Relaxed structures: Ag4SeTe

One point defect at a time was put into Ag4SeTe: Ag vacancy (site 1 of 4); Se-on-Te antisite. The perfect cell has 24 atoms. Its lattice was held, and the atoms relaxed.

Ag4SeTe (Pc), relaxed in PBEsol (VASP):
{"group": "Pc", "cell": {"a": 7.699, "b": 4.343, "c": 8.84, "beta": 122.98}, "sites": [["Ag", "2a", 0.0393, 0.1224, 0.162], ["Ag", "2a", 0.333, 0.3717, 0.8342], ["Ag", "2a", 0.6639, 0.083, 0.1612], ["Ag", "2a", 0.9797, 0.3956, 0.8528], ["Se", "2a", 0.2655, 0.0888, 0.5253], ["Te", "2a", 0.7186, 0.3844, 0.4646]]}

A neutral Ag vacancy (site 1 of 4) in Ag4SeTe (Pc), 24-atom cell, relaxed in PBEsol (VASP):
23
Lattice="0 -8.6858 0 -7.6981 -4.3429 0.1096 4.7057 0 -7.484" pbc="T T T"
Se -1.033 -9.147 -7.246
Se -1.093 -4.75 -7.213
Ag 1.336 -4.027 -6.318
Ag -3.484 -12.503 -6.229
Ag -3.451 -8.249 -6.22
Ag 1.351 -8.531 -5.969
Ag 2.822 -6.09 -4.95
Ag -2.31 -6.036 -4.781
Ag -2.048 -10.387 -4.674
Te 0.513 -2.535 -4.066
Te 0.254 -6.912 -3.972
Se -3.359 -8.283 -3.535
Se -3.485 -3.919 -3.536
Ag -1.008 -4.45 -2.586
Ag -5.824 -9.12 -2.543
Ag -5.766 -4.88 -2.502
Ag -1.016 -8.995 -2.354
Ag -4.277 -11.314 -1.264
Ag 0.639 -6.975 -1.134
Ag 0.605 -2.57 -1.098
Ag -4.276 -7.249 -1.033
Te -1.948 -5.995 -0.372
Te -1.943 -1.706 -0.056

A neutral Se-on-Te antisite in Ag4SeTe (Pc), 24-atom cell, relaxed in PBEsol (VASP):
24
Lattice="0 -8.6858 0 -7.6981 -4.3429 0.1096 4.7057 0 -7.484" pbc="T T T"
Se -1.083 -9.072 -7.224
Se -1.056 -4.724 -7.224
Ag 1.384 -8.382 -6.3
Ag 1.363 -3.975 -6.251
Ag -3.43 -12.478 -6.198
Ag -3.472 -8.197 -6.159
Ag -1.996 -5.994 -4.969
Ag 2.89 -1.712 -4.876
Ag -2.013 -10.263 -4.816
Ag 2.861 -6.095 -4.848
Te 0.342 -7.077 -3.982
Te 0.356 -2.657 -3.979
Se -3.428 -8.286 -3.453
Se -3.416 -3.977 -3.496
Ag -0.978 -4.742 -2.55
Ag -5.8 -9.184 -2.447
Ag -5.818 -4.857 -2.429
Ag -1.046 -9.039 -2.334
Ag -4.233 -11.347 -1.207
Ag -4.417 -7.036 -1.117
Ag 0.614 -6.939 -1.111
Ag 0.447 -2.599 -1.091
Te -1.992 -6.02 -0.25
Se -1.989 -1.693 -0.18
